Relaxed structures: W3MoB8

The amount of Zr in W3MoB8 was varied, by putting it in place of one W atom (site 2 of 3) in cells of 48 and 24 atoms. In each cell the atoms and the lattice relaxed.

Zr substituting for W (site 2 of 3) in W3MoB8 (P3m1), 8.33% Zr, relaxed in PBEsol (GPAW):
{"group": "P3m1", "cell": {"a": 6.013, "c": 14.01}, "sites": [["B", "1a", 0, 0, 0.5276], ["B", "1a", 0, 0, 0.7508], ["B", "1a", 0, 0, 0.9764], ["B", "1b", "1/3", "2/3", 0.0222], ["B", "1b", "1/3", "2/3", 0.2488], ["B", "1b", "1/3", "2/3", 0.4769], ["B", "1c", "2/3", "1/3", 0.2493], ["B", "1c", "2/3", "1/3", 0.7515], ["B", "3d", 0, 0.5, 0.9758], ["B", "3d", 0, 0.5, 0.5238], ["B", "3d", 0.0001, 0.5001, 0.7505], ["B", "3d", 0.1668, 0.3336, 0.7503], ["B", "3d", 0.1674, 0.3348, 0.2481], ["B", "3d", 0.3331, 0.1665, 0.0221], ["B", "3d", 0.3353, 0.1677, 0.247], ["B", "3d", 0.3387, 0.1693, 0.4814], ["Mo", "1b", "1/3", "2/3", 0.6361], ["Mo", "3d", 0.3345, 0.1672, 0.6385], ["W", "1a", 0, 0, 0.1344], ["W", "1b", "1/3", "2/3", 0.8635], ["W", "3d", 0.0004, 0.5002, 0.1336], ["W", "3d", 0.3332, 0.1666, 0.8639], ["W", "3d", 0.5, 0, 0.3646], ["Zr", "1a", 0, 0, 0.3642]]}

Zr substituting for W (site 2 of 3) in W3MoB8 (P3m1), 16.7% Zr, relaxed in PBEsol (GPAW):
24
Lattice="1.5064 -2.6092 0 -3.0129 0 0 0 0 -28.2398" pbc="T T T"
B 0 -1.739 -27.773
W -1.506 -0.87 -26.195
B 0 -1.739 -24.621
B 0 0 -24.625
Mo -1.506 -0.87 -23.046
B 0 -1.739 -21.48
B -1.506 -0.87 -20.832
W 0 -1.739 -19.27
B -1.506 -0.87 -17.679
B 0 0 -17.682
W 0 -1.739 -16.093
B -1.506 -0.87 -14.532
B 0 -1.739 -13.876
W -1.506 -0.87 -12.317
B 0 -1.739 -10.717
B 0 0 -10.734
Mo -1.506 -0.87 -9.149
B 0 -1.739 -7.544
B -1.506 -0.87 -6.978
Zr 0 -1.739 -5.129
B -1.506 -0.87 -3.335
B 0 0 -3.349
W 0 -1.739 -1.736
B -1.506 -0.87 -0.184
